Relaxed structures: WC

Films of WC were cut with (10-10) or (11-20) faces. Each has the bulk's composition, and bare surfaces. The in-plane lattice was held at the bulk's, and all atoms relaxed.

The (10-10) surface of WC (P63mc), 10.8 Å film, relaxed in PBE:
16
Lattice="3.1239 0 0 0 5.9982 0 0 0 22.0179" pbc="T T F"
C 1.562 5.838 6.374
W 1.562 3.9 6.853
W 0 0.671 7.292
C 0 2.711 7.274
W 0 3.984 9.127
C 0 0.021 9.232
C 1.562 2.919 10.025
W 1.562 0.949 10.198
W 1.562 3.948 11.82
C 1.562 5.918 11.993
C 0 3.02 12.786
W 0 0.985 12.891
W 0 3.671 14.726
C 0 5.71 14.744
W 1.562 0.901 15.165
C 1.562 2.839 15.644

The (11-20) surface of WC (P63mc), 9.4 Å film, relaxed in PBE:
24
Lattice="5.9982 0 0 0 5.4108 0 0 0 20.8097" pbc="T T F"
C 5.912 0.833 6.362
C 2.913 4.578 6.362
W 3.97 0.767 6.79
W 0.971 4.644 6.79
C 2.807 1.954 8
C 5.806 3.457 8
W 0.804 1.678 8.053
W 3.803 3.732 8.053
W 3.883 0.948 9.565
W 0.884 4.463 9.565
C 5.867 0.806 9.682
C 2.868 4.604 9.682
C 2.868 1.899 11.128
C 5.867 3.512 11.128
W 0.884 1.758 11.245
W 3.883 3.653 11.245
C 5.806 0.751 12.809
W 3.803 1.027 12.757
W 0.804 4.384 12.757
C 2.807 4.659 12.809
W 0.971 1.938 14.019
W 3.97 3.472 14.019
C 2.913 1.872 14.448
C 5.912 3.538 14.448
